Crystal record: Sr3Ru2MnO9 (P63mc)

The starting structure is that of Ba3Ru2FeO9 (P63mc), with Fe replaced by Mn, and Ba replaced by Sr.

VASP relaxed the atoms and the lattice in PBE+U, with PBE PAW potentials (O, Mn_pv, Sr_sv, Ru_pv), a 520 eV cutoff, Gaussian smearing of 0.05 eV, U = 3.9 eV on Mn d and 5×5×2 k-points along the computed cell's own vectors. r2SCAN was run once at that geometry, with no U, from the same starting spins. The spins are collinear and spin–orbit coupling is left out, so no moment has an orbital part. An atom's moment is the part within a sphere round it, so the atoms' moments needn't add up to the cell's. In a test, such moments on V to Ni lay typically 0.2 to 0.4 μB from measured ordered moments. In a test, a search of spin orders like the one below ended with antiparallel spins for three in four known antiferromagnets, and with parallel ones for seven in eight ferromagnets.

Computing times, on virtual CPUs of a shared Intel Xeon server
Method | k-points | Work | Runs | Total CPU time
PBE+U (VASP) | 5×5×2 | 1 cell of 30 atoms, relaxed | 17 | 13 h
r2SCAN (VASP) | 5×5×2 | 1 cell of 30 atoms, fixed geometry | 1 | 1.9 h
A total includes any relaxation, mostly from another method's geometry, and further runs for band edges, spin states, other properties or references, whose cells and meshes can differ.

A machine-learned potential finds that the relaxed structure, once disturbed, distorts and gains about 32 meV per atom or more. The PBE+U formation energy is against the pure elements, each relaxed by the same method but with no U on Mn. It includes the fitted corrections of Wang et al. (2021) that the Materials Project uses: −0.687 eV for each O and −1.668 eV for each Mn. In a test on known compounds, such values lay typically 0.05 eV per atom from measured enthalpies, and over 0.18 in one case of ten. It doesn't show whether the crystal is stable against other compounds.

The crystal is hexagonal (P63mc). Its 30-atom cell in JSON:
{"lattice_angstrom": [[5.6613, 0.0, 0.0], [-2.8306, 4.9028, 0.0], [0.0, 0.0, 14.0538]], "species": ["O", "O", "O", "O", "O", "O", "O", "O", "O", "O", "O", "O", "O", "O", "O", "O", "O", "O", "Mn", "Mn", "Sr", "Sr", "Sr", "Sr", "Sr", "Sr", "Ru", "Ru", "Ru", "Ru"], "fractional": [[0.9846, 0.4923, 0.2424], [0.5077, 0.0154, 0.2424], [0.5077, 0.4923, 0.2424], [0.0154, 0.5077, 0.7424], [0.4923, 0.9846, 0.7424], [0.4923, 0.5077, 0.7424], [0.3325, 0.1662, 0.0802], [0.8338, 0.6675, 0.0802], [0.8338, 0.1662, 0.0802], [0.6879, 0.844, 0.9187], [0.156, 0.3121, 0.9187], [0.156, 0.844, 0.9187], [0.6675, 0.8338, 0.5802], [0.1662, 0.3325, 0.5802], [0.1662, 0.8338, 0.5802], [0.3121, 0.156, 0.4187], [0.844, 0.6879, 0.4187], [0.844, 0.156, 0.4187], [0.3333, 0.6667, 0.8506], [0.6667, 0.3333, 0.3506], [0.3333, 0.6667, 0.1016], [0.6667, 0.3333, 0.9042], [0.6667, 0.3333, 0.6016], [0.3333, 0.6667, 0.4042], [0.0, 0.0, 0.2581], [0.0, 0.0, 0.7581], [0.0, 0.0, 0.0025], [0.0, 0.0, 0.5025], [0.6667, 0.3333, 0.1589], [0.3333, 0.6667, 0.6589]]}

Spin moments in μB, in the same order of atoms:
PBE+U: 0.10 0.10 0.10 −0.10 −0.10 −0.10 −0.01 −0.01 −0.01 −0.08 −0.08 −0.08 0.01 0.01 0.01 0.08 0.08 0.08 4.26 −4.26 0.00 −0.01 0.00 0.01 0.01 −0.01 −1.45 1.45 1.46 −1.46
r2SCAN: 0.10 0.10 0.10 −0.10 −0.10 −0.10 −0.01 −0.01 −0.01 −0.07 −0.07 −0.07 0.01 0.01 0.01 0.07 0.07 0.07 3.99 −3.99 −0.01 0.00 0.01 0.00 0.01 −0.01 −1.66 1.66 1.66 −1.66

Net spin moment of the 30-atom cell: PBE+U gives 0.00 μB, r2SCAN gives 0.00 μB
Formation energy: PBE+U gives −2.324 eV/atom
Volume: PBE+U gives 13.00 Å³ per atom

In PBE+U the state given has antiparallel spins that cancel, and a gap at the computed k-points. Its spins started with sizes of 5 μB on Mn and 2 μB on Ru. The crystal was first relaxed from a start with parallel spins, and two other patterns of signs were then tried at that geometry. The lower lay 111 meV per atom of Mn or Ru below the first state, so it was relaxed in its turn and is the one given. The first had parallel spins, with a net moment of 14.80 μB for this cell. An order that wasn't tried may lie lower. The relaxation kept the symmetry of the atoms and their starting spins. Any distortions of under 0.02 Å were then averaged out.